Relaxed structures: CuNi

Films of CuNi with (110) faces were cut to different thicknesses. Each has the bulk's composition, and bare surfaces. Indices refer to the conventional cell of the ordered crystal (P4/mmm). On the cubic axes of the simpler crystal in which Ni and Cu aren't told apart, (110) is of the type {100}. The in-plane lattice was held at the bulk's, and all atoms relaxed.

CuNi (P4/mmm), spin-polarized, relaxed in PBEsol (Quantum ESPRESSO):
{"group": "P4/mmm", "cell": {"a": 2.484, "c": 10.506}, "sites": [["Cu", "1a", 0, 0, 0], ["Cu", "2h", 0.5, 0.5, 0.1723], ["Ni", "1d", 0.5, 0.5, 0.5], ["Ni", "2g", 0, 0, 0.3405]]}

The (110) surface of CuNi (P4/mmm), 3.5 Å film, spin-polarized, relaxed in PBEsol (Quantum ESPRESSO):
12
Lattice="3.5131 0 0 0 10.5051 0 0 0 14.7569" pbc="T T F"
Cu 0 5.215 6.516
Cu 1.757 7.003 6.523
Cu 0 8.792 6.516
Ni 1.757 0.055 6.569
Ni 0 1.751 6.576
Ni 1.757 3.447 6.569
Ni 0 0.055 8.188
Ni 1.757 1.751 8.181
Ni 0 3.447 8.188
Cu 1.757 5.215 8.241
Cu 0 7.003 8.234
Cu 1.757 8.792 8.241

The (110) surface of CuNi (P4/mmm), 5.3 Å film, spin-polarized, relaxed in PBEsol (Quantum ESPRESSO):
18
Lattice="3.5131 0 0 0 10.5051 0 0 0 16.5138" pbc="T T F"
Cu 0 5.21 6.489
Cu 1.757 7.003 6.485
Cu 0 8.797 6.489
Ni 1.757 0.073 6.568
Ni 0 1.751 6.608
Ni 1.757 3.429 6.568
Ni 0 0.01 8.257
Ni 1.757 1.751 8.257
Ni 0 3.491 8.257
Cu 1.757 5.234 8.257
Cu 0 7.003 8.257
Cu 1.757 8.773 8.257
Ni 1.757 0.073 9.945
Ni 0 1.751 9.905
Ni 1.757 3.429 9.945
Cu 0 5.21 10.025
Cu 1.757 7.003 10.029
Cu 0 8.797 10.025

The (110) surface of CuNi (P4/mmm), 7.0 Å film, spin-polarized, relaxed in PBEsol (Quantum ESPRESSO):
24
Lattice="3.5131 0 0 0 10.5051 0 0 0 18.2707" pbc="T T F"
Cu 0 5.188 6.478
Cu 1.757 7.003 6.46
Cu 0 8.818 6.478
Ni 1.757 0.087 6.579
Ni 0 1.751 6.622
Ni 1.757 3.415 6.579
Cu 1.757 5.236 8.229
Cu 0 7.003 8.216
Cu 1.757 8.771 8.229
Ni 0 0.025 8.255
Ni 1.757 1.751 8.288
Ni 0 3.477 8.255
Ni 1.757 0.025 10.016
Ni 0 1.751 9.983
Ni 1.757 3.477 10.016
Cu 0 5.236 10.042
Cu 0 8.771 10.042
Cu 1.757 7.003 10.055
Ni 1.757 1.751 11.648
Ni 0 0.087 11.692
Ni 0 3.415 11.692
Cu 1.757 5.188 11.793
Cu 0 7.003 11.811
Cu 1.757 8.818 11.793
